Relaxed structures: Y2ScInN4

In Y2ScInN4, every Y atom was replaced by Al or Lu. Each began in the structure of Y2ScInN4, and the atoms and the lattice relaxed within its symmetry.

Y2ScInN4 (I-4m2), relaxed in PBE+D2 (Quantum ESPRESSO):
{"group": "I-4m2", "cell": {"a": 4.768, "c": 9.429}, "sites": [["In", "2b", 0, 0, 0.5], ["N", "4e", 0, 0, 0.2484], ["N", "4f", 0, 0.5, 0.5105], ["Sc", "2d", 0, 0.5, 0.75], ["Y", "2a", 0, 0, 0], ["Y", "2c", 0, 0.5, 0.25]]}

Y2ScInN4 (I-4m2), relaxed in LAK (VASP):
{"group": "I-4m2", "cell": {"a": 4.816, "c": 9.503}, "sites": [["In", "2b", 0, 0, 0.5], ["N", "4e", 0, 0, 0.2505], ["N", "4f", 0, 0.5, 0.5102], ["Sc", "2d", 0, 0.5, 0.75], ["Y", "2a", 0, 0, 0], ["Y", "2c", 0, 0.5, 0.25]]}

Y2ScInN4 (I-4m2), relaxed in PBE (SIESTA):
{"group": "I-4m2", "cell": {"a": 4.805, "c": 9.498}, "sites": [["In", "2b", 0, 0, 0.5], ["N", "4e", 0, 0, 0.2477], ["N", "4f", 0, 0.5, 0.5103], ["Sc", "2d", 0, 0.5, 0.75], ["Y", "2a", 0, 0, 0], ["Y", "2c", 0, 0.5, 0.25]]}

Al2ScInN4 (I-4m2), unstable to distortion according to a learned potential, relaxed in PBE+D2 (Quantum ESPRESSO):
{"group": "I-4m2", "cell": {"a": 4.416, "c": 8.531}, "sites": [["Al", "2a", 0, 0, 0], ["Al", "2c", 0, 0.5, 0.25], ["In", "2b", 0, 0, 0.5], ["N", "4e", 0, 0, 0.2298], ["N", "4f", 0, 0.5, 0.0151], ["Sc", "2d", 0, 0.5, 0.75]]}

Al2ScInN4 (I-4m2), unstable to distortion according to a learned potential, relaxed in PBE (SIESTA):
{"group": "I-4m2", "cell": {"a": 4.441, "c": 8.597}, "sites": [["Al", "2a", 0, 0, 0], ["Al", "2c", 0, 0.5, 0.25], ["In", "2b", 0, 0, 0.5], ["N", "4e", 0, 0, 0.2299], ["N", "4f", 0, 0.5, 0.0148], ["Sc", "2d", 0, 0.5, 0.75]]}

Lu2ScInN4 (I-4m2), relaxed in LAK (VASP):
{"group": "I-4m2", "cell": {"a": 4.722, "c": 9.399}, "sites": [["In", "2b", 0, 0, 0.5], ["Lu", "2a", 0, 0, 0], ["Lu", "2c", 0, 0.5, 0.25], ["N", "4e", 0, 0, 0.2473], ["N", "4f", 0, 0.5, 0.5061], ["Sc", "2d", 0, 0.5, 0.75]]}

Lu2ScInN4 (I-4m2), relaxed in PBE (SIESTA):
{"group": "I-4m2", "cell": {"a": 4.718, "c": 9.405}, "sites": [["In", "2b", 0, 0, 0.5], ["Lu", "2a", 0, 0, 0], ["Lu", "2c", 0, 0.5, 0.25], ["N", "4e", 0, 0, 0.245], ["N", "4f", 0, 0.5, 0.5064], ["Sc", "2d", 0, 0.5, 0.75]]}
